Relaxed structures: Sr2Bi3

In Sr2Bi3, one Bi atom in 15 (9-fold site) was replaced by Ge, Ag or Sn. All runs used one cell of 25 atoms, in which the atoms and the lattice relaxed.

Sr2Bi3 (C2/m), relaxed in r2SCAN:
{"group": "C2/m", "cell": {"a": 9.211, "b": 9.675, "c": 4.599, "beta": 119.3}, "sites": [["Bi", "2c", 0, 0, 0.5], ["Bi", "4i", 0.2023, 0.5, 0.7071], ["Sr", "4g", 0, 0.2744, 0]]}

Ge substituting for Bi (9-fold site) in Sr2Bi3 (C2/m), 1 in 15, relaxed in r2SCAN:
25
Lattice="6.9519 3.9698 4.8223 -6.9519 -3.9698 4.8223 9.2134 -7.842 0" pbc="T T T"
Sr 6.892 -4.025 2.112
Sr 2.234 -3.916 2.209
Sr 4.579 -7.989 2.667
Sr 9.241 -7.677 2.681
Sr 4.687 -0.028 2.66
Ge 2.324 -9.453 4.822
Bi 2.283 -6.505 4.822
Bi -2.416 -6.307 4.822
Bi 6.752 -6.29 4.822
Bi 11.762 -6.216 4.822
Bi 9.197 -4.157 4.822
Bi -0.038 -4.119 4.822
Bi 4.626 -3.833 4.822
Bi -4.717 -3.684 4.822
Bi 14.004 -3.428 4.822
Bi 6.957 -1.653 4.822
Bi -2.158 -1.617 4.822
Bi 11.339 -1.593 4.822
Bi 2.233 -1.524 4.822
Bi 6.969 1.782 4.822
Sr 4.579 -7.989 6.978
Sr 9.241 -7.677 6.964
Sr 4.687 -0.028 6.985
Sr 2.234 -3.916 7.435
Sr 6.892 -4.025 7.533

Ge substituting for Bi (9-fold site) in Sr2Bi3 (C2/m), 1 in 15, relaxed in PBEsol:
25
Lattice="6.8657 3.8936 4.764 -6.8657 -3.8936 4.764 9.1195 -7.7272 0" pbc="T T T"
Sr 6.831 -3.951 2.06
Sr 2.208 -3.85 2.194
Sr 4.558 -7.894 2.64
Sr 9.133 -7.513 2.642
Sr 4.628 -0.086 2.64
Ge 2.307 -9.265 4.764
Bi 2.358 -6.342 4.764
Bi -2.455 -6.223 4.764
Bi 6.623 -6.166 4.764
Bi 11.707 -6.122 4.764
Bi 9.1 -4.161 4.764
Bi -0.039 -4.124 4.764
Bi 4.569 -3.687 4.764
Bi -4.637 -3.573 4.764
Bi 13.819 -3.435 4.764
Bi -2.07 -1.612 4.764
Bi 6.979 -1.621 4.764
Bi 11.191 -1.608 4.764
Bi 2.089 -1.526 4.764
Bi 6.856 1.736 4.764
Sr 4.558 -7.894 6.888
Sr 9.133 -7.513 6.886
Sr 4.628 -0.086 6.888
Sr 2.208 -3.85 7.333
Sr 6.831 -3.951 7.468

Ag substituting for Bi (9-fold site) in Sr2Bi3 (C2/m), 1 in 15, relaxed in r2SCAN:
25
Lattice="6.9546 3.9641 4.8397 -6.9546 -3.9641 4.8397 9.2212 -7.8361 0" pbc="T T T"
Sr 6.834 -3.935 2.113
Sr 2.208 -4.014 2.335
Sr 4.726 -7.991 2.587
Sr 9.257 -7.702 2.632
Sr 4.685 -0.078 2.664
Ag 2.239 -9.299 4.84
Bi 2.485 -6.514 4.84
Bi 6.709 -6.284 4.84
Bi 11.826 -6.328 4.84
Bi -2.88 -6.226 4.84
Bi -0.144 -4.625 4.84
Bi 9.21 -4.308 4.84
Bi 4.664 -3.65 4.84
Bi -4.727 -3.215 4.84
Bi 14.004 -3.225 4.84
Bi -1.958 -1.682 4.84
Bi 2.084 -1.573 4.84
Bi 7.083 -1.632 4.84
Bi 11.339 -1.52 4.84
Bi 7.134 1.736 4.84
Sr 9.257 -7.702 7.047
Sr 4.685 -0.078 7.016
Sr 4.726 -7.991 7.092
Sr 2.208 -4.014 7.344
Sr 6.834 -3.935 7.567

Ag substituting for Bi (9-fold site) in Sr2Bi3 (C2/m), 1 in 15, relaxed in PBEsol:
25
Lattice="6.8475 3.8939 4.794 -6.8475 -3.8939 4.794 9.0886 -7.7137 0" pbc="T T T"
Sr 6.724 -3.879 2.076
Sr 2.166 -3.957 2.314
Sr 4.669 -7.876 2.576
Sr 9.133 -7.518 2.617
Sr 4.617 -0.1 2.643
Ag 2.209 -9.149 4.794
Bi 2.49 -6.389 4.794
Bi 6.584 -6.181 4.794
Bi 11.701 -6.208 4.794
Bi -2.911 -6.112 4.794
Bi -0.135 -4.562 4.794
Bi 9.088 -4.233 4.794
Bi 4.574 -3.583 4.794
Bi -4.631 -3.173 4.794
Bi 13.801 -3.248 4.794
Bi -1.85 -1.662 4.794
Bi 1.978 -1.58 4.794
Bi 7.007 -1.609 4.794
Bi 11.142 -1.53 4.794
Bi 7.032 1.745 4.794
Sr 4.617 -0.1 6.945
Sr 4.669 -7.876 7.012
Sr 9.133 -7.518 6.971
Sr 2.166 -3.957 7.274
Sr 6.724 -3.879 7.512

Sn substituting for Bi (9-fold site) in Sr2Bi3 (C2/m), 1 in 15, relaxed in r2SCAN:
25
Lattice="6.957 4.0143 4.8398 -6.957 -4.0143 4.8398 9.2029 -7.9027 0" pbc="T T T"
Sr 6.887 -4 2.155
Sr 2.249 -3.944 2.204
Sr 4.587 -7.993 2.64
Sr 9.217 -7.825 2.702
Sr 4.665 -0.006 2.669
Sn 2.296 -9.553 4.84
Bi 2.297 -6.458 4.84
Bi -2.364 -6.372 4.84
Bi 6.819 -6.324 4.84
Bi 11.668 -6.291 4.84
Bi -0.046 -4.074 4.84
Bi 9.186 -4.09 4.84
Bi -4.684 -3.857 4.84
Bi 4.631 -3.896 4.84
Bi 13.927 -3.61 4.84
Bi -2.26 -1.642 4.84
Bi 2.27 -1.56 4.84
Bi 6.936 -1.622 4.84
Bi 11.388 -1.56 4.84
Bi 6.962 1.758 4.84
Sr 4.587 -7.993 7.04
Sr 9.217 -7.825 6.978
Sr 4.665 -0.006 7.01
Sr 6.887 -4 7.524
Sr 2.249 -3.944 7.475

Sn substituting for Bi (9-fold site) in Sr2Bi3 (C2/m), 1 in 15, relaxed in PBEsol:
25
Lattice="6.8831 3.9427 4.7744 -6.8831 -3.9427 4.7744 9.1257 -7.7975 0" pbc="T T T"
Sr 6.831 -3.944 2.108
Sr 2.232 -3.877 2.168
Sr 4.56 -7.89 2.617
Sr 4.62 -0.04 2.644
Sr 9.134 -7.698 2.671
Sn 2.29 -9.397 4.774
Bi -2.356 -6.279 4.774
Bi 2.321 -6.32 4.774
Bi 6.728 -6.23 4.774
Bi 11.597 -6.194 4.774
Bi 9.107 -4.071 4.774
Bi -0.031 -4.031 4.774
Bi -4.626 -3.791 4.774
Bi 4.583 -3.813 4.774
Bi 13.783 -3.599 4.774
Bi -2.215 -1.629 4.774
Bi 2.209 -1.551 4.774
Bi 6.927 -1.599 4.774
Bi 11.269 -1.574 4.774
Bi 6.858 1.712 4.774
Sr 4.56 -7.89 6.932
Sr 9.134 -7.698 6.878
Sr 4.62 -0.04 6.905
Sr 2.232 -3.877 7.381
Sr 6.831 -3.944 7.441
